Crystal record: TiPt2Ge3 (Pm)

This crystal was built from HfPt2Ge3 (Pm; itself made from PtGe2 by substitution) by replacing Hf by Ti.

r2SCAN: meta-GGA DFT (our DFT code), gave the structure
HSE06: hybrid DFT (our DFT code), relaxed for itself

Computing times, on virtual CPUs of a shared AMD EPYC server
Method | k-points | One run
r2SCAN (our DFT code) | 9×9×6 | 1.9 min on 1 CPU
r2SCAN+SOC (our DFT code) | 9×9×6 | 2.9 min on 2 CPUs
MS-PBEl (VASP) | 9×9×6 | not given
HSE06 (our DFT code) | 7×7×5 | 76 s on 4 CPUs
HSE03 (our DFT code) | 7×7×5 | 72 s on 4 CPUs
PBEsol+DMFT (w2dynamics) | 10×8×6 | not given
One run is the wall time to compute the 6-atom cell from scratch, at fixed geometry with those k-points, plus any analysis of its bands, orbitals and charges, which differs between methods. DMFT's k-points and times are for primitive cells, which can have fewer atoms, and one run covers its bands and all the iterations of its loop.

The cell's proportions changed by 47% as it relaxed. The plasma energy is the unscreened one, from the bands' slopes on the Fermi surface, which was sampled on a fine grid of its own, and not on the k-mesh. It is not the plasmon's energy, which is shifted by transitions between bands. Among metals that have been measured, Drude fits to optical data mostly come within 10% of such values for simple and noble metals. They are up to about 40% lower for transition metals and their compounds, and lower still for strongly correlated ones. The mean over directions is a root mean square. Spin-orbit coupling can matter with Pt: in tests on metals with 5d elements, it lowered the plasma energy by 5% typically and 17% at most. The product ρλ of resistivity and mean free path follows from the Fermi surface alone, which was sampled on a fine grid of its own, and not on the k-mesh. It assumes one mean free path λ for all electrons, and gives neither ρ nor λ by itself. The smaller it is, the less resistivity a thin film's or wire's surfaces add. As a guide to real films it is rough: among metals that have been measured, fits to resistivity against thickness match it for some, and are larger for most, at times tenfold. The mean over directions is a harmonic one. Spin-orbit coupling can matter with Pt: in tests on W and Pt, it raised ρλ by 10 to 25%. HSE06 tends to make a metal's bands too wide and its moments too large, so a GGA is often nearer to measurement.

Property | Method and value
Formation energy (eV/atom) | r2SCAN gives −0.438, HSE06 gives −0.501
Volume per atom (Å³) | r2SCAN gives 16.93, HSE06 gives 16.78
Drude plasma energy (mean over directions), in eV | r2SCAN gives 3.71
Resistivity times mean free path, ρλ (mean over directions), in 10⁻¹⁶ Ω m² | r2SCAN gives 16.1

It has no band gap in r2SCAN. It has none in HSE06 or HSE03 either. Dynamical mean-field theory (PBEsol+DMFT in w2dynamics; U = 3.7 eV and J = 0.57 eV on Ti d) describes the paramagnet at 600 K. Such results depend on U and J. The paramagnet is a Fermi liquid. It has a mass enhancement of 1.1 and no large unscreened d moment.

At 0 K, the machine-learned potential PET-OMat-S finds no imaginary vibration in a supercell of 48 atoms.

The crystal is monoclinic (Pm). Its primitive cell in fractional coordinates:
a, b, c = 4.93, 3.784, 5.994 Å; α, β, γ = 90°, 65.33°, 90°
Ge 0.3675 0 0.6416
Ge 0.1236 0.5 0.1493
Ge 0.6943 0.5 0.8465
Ti 0.9322 0 0.4997
Pt 0.9015 0 0.0204
Pt 0.4809 0.5 0.3425